Crystal record: Sr3RuFe2Se9 (P-3m1)

Sr3RuFe2Se9 was modelled from Sr3RuFe2O9 (P-3m1) by replacing O by Se.

GPAW relaxed the cell in PBEsol, with GPAW's PBE PAW data sets, plane waves to 800 eV, Gaussian smearing of 0.1 eV. That geometry also served for SCAN+rVV10 (VASP) and LDA (VASP). A copy was also relaxed with r2SCAN (VASP).

Computing times, on virtual CPUs of a shared Intel Xeon server
Method | k-points | One run
PBEsol (GPAW) | 6×6×4 | 7 min on 8 CPUs
LDA (VASP) | 6×6×4 | not given
SCAN+rVV10 (VASP) | 6×6×4 | not given
r2SCAN (VASP) | 6×6×4 | not given
HSE06 (VASP) | 3×3×2 | not given
One run is the wall time to compute the 15-atom cell from scratch, at fixed geometry with those k-points, plus any analysis of its bands, orbitals and charges, which differs between methods.

A machine-learned potential finds that this structure, once disturbed, distorts and gains at least 165 meV per atom. SCAN+rVV10 is the meta-GGA SCAN with nonlocal correlation for dispersion forces. The density of states is a broadened average over interpolated bands, and can be 20% or more from the value at the Fermi level itself. Bulk Sr3RuFe2Se9 was computed with parallel spins. At its relaxed geometry under PBEsol, one antiparallel start ends about 65 meV per magnetic atom higher, and no other order was tried.

The crystal is trigonal (P-3m1). Its primitive cell in fractional coordinates:
a, b, c = 6.842, 6.842, 8.461 Å; α, β, γ = 90°, 90°, 120°
Se 0.5 0 0
Se 0 0.5 0
Se 0.5 0.5 0
Se 0.175 0.825 0.6601
Se 0.825 0.175 0.3399
Se 0.175 0.35 0.6601
Se 0.825 0.65 0.3399
Se 0.65 0.825 0.6601
Se 0.35 0.175 0.3399
Fe 0.3333 0.6667 0.8596
Fe 0.6667 0.3333 0.1404
Sr 0 0 0
Sr 0.3333 0.6667 0.3461
Sr 0.6667 0.3333 0.6539
Ru 0 0 0.5

Property | Method and value
Spin moment per atom (μB) | SCAN+rVV10 gives 0.69, r2SCAN gives 0.76, LDA gives 0.32
Density of states within 0.4 eV of E_F (states/eV per atom) | SCAN+rVV10 gives 0.72, r2SCAN gives 0.69, LDA gives 1.02

PBEsol+DMFT in the program w2dynamics has no result, as it moved more charge than its fixed density allows.